Relaxed structures: Hf2Ti2Cr3N7

Hydrostatic pressure was applied to Hf2Ti2Cr3N7. The atoms and the lattice relaxed at each pressure.

Hf2Ti2Cr3N7 (R3m), spin-polarized, relaxed in PBEsol (VASP):
{"group": "R3m", "cell": {"a": 3.057, "c": 49.349}, "sites": [["Cr", "3a", 0, 0, 0.1409], ["Cr", "3a", 0, 0, 0.5719], ["Cr", "3a", 0, 0, 0.7174], ["Hf", "3a", 0, 0, 0.0016], ["Hf", "3a", 0, 0, 0.8564], ["N", "3a", 0, 0, 0.0719], ["N", "3a", 0, 0, 0.2157], ["N", "3a", 0, 0, 0.3608], ["N", "3a", 0, 0, 0.4972], ["N", "3a", 0, 0, 0.6415], ["N", "3a", 0, 0, 0.7861], ["N", "3a", 0, 0, 0.9264], ["Ti", "3a", 0, 0, 0.2832], ["Ti", "3a", 0, 0, 0.429]]}

Hf2Ti2Cr3N7 (R3m), at 3 GPa, spin-polarized, relaxed in PBEsol (VASP):
{"group": "R3m", "cell": {"a": 3.048, "c": 49.127}, "sites": [["Cr", "3a", 0, 0, 0.2827], ["Cr", "3a", 0, 0, 0.4281], ["Cr", "3a", 0, 0, 0.8591], ["Hf", "3a", 0, 0, 0.1436], ["Hf", "3a", 0, 0, 0.9984], ["N", "3a", 0, 0, 0.0736], ["N", "3a", 0, 0, 0.2139], ["N", "3a", 0, 0, 0.3585], ["N", "3a", 0, 0, 0.5029], ["N", "3a", 0, 0, 0.6391], ["N", "3a", 0, 0, 0.7843], ["N", "3a", 0, 0, 0.9281], ["Ti", "3a", 0, 0, 0.571], ["Ti", "3a", 0, 0, 0.7168]]}

Hf2Ti2Cr3N7 (R3m), at 6 GPa, spin-polarized, relaxed in PBEsol (VASP):
{"group": "R3m", "cell": {"a": 3.039, "c": 48.924}, "sites": [["Cr", "3a", 0, 0, 0.2827], ["Cr", "3a", 0, 0, 0.4281], ["Cr", "3a", 0, 0, 0.859], ["Hf", "3a", 0, 0, 0.1436], ["Hf", "3a", 0, 0, 0.9983], ["N", "3a", 0, 0, 0.0736], ["N", "3a", 0, 0, 0.2139], ["N", "3a", 0, 0, 0.3586], ["N", "3a", 0, 0, 0.5029], ["N", "3a", 0, 0, 0.639], ["N", "3a", 0, 0, 0.7842], ["N", "3a", 0, 0, 0.9281], ["Ti", "3a", 0, 0, 0.571], ["Ti", "3a", 0, 0, 0.7169]]}

Hf2Ti2Cr3N7 (R3m), at 12 GPa, spin-polarized, relaxed in PBEsol (VASP):
{"group": "R3m", "cell": {"a": 3.023, "c": 48.536}, "sites": [["Cr", "3a", 0, 0, 0.141], ["Cr", "3a", 0, 0, 0.5719], ["Cr", "3a", 0, 0, 0.7172], ["Hf", "3a", 0, 0, 0.0017], ["Hf", "3a", 0, 0, 0.8563], ["N", "3a", 0, 0, 0.072], ["N", "3a", 0, 0, 0.2159], ["N", "3a", 0, 0, 0.3612], ["N", "3a", 0, 0, 0.4969], ["N", "3a", 0, 0, 0.6414], ["N", "3a", 0, 0, 0.7861], ["N", "3a", 0, 0, 0.9264], ["Ti", "3a", 0, 0, 0.283], ["Ti", "3a", 0, 0, 0.429]]}
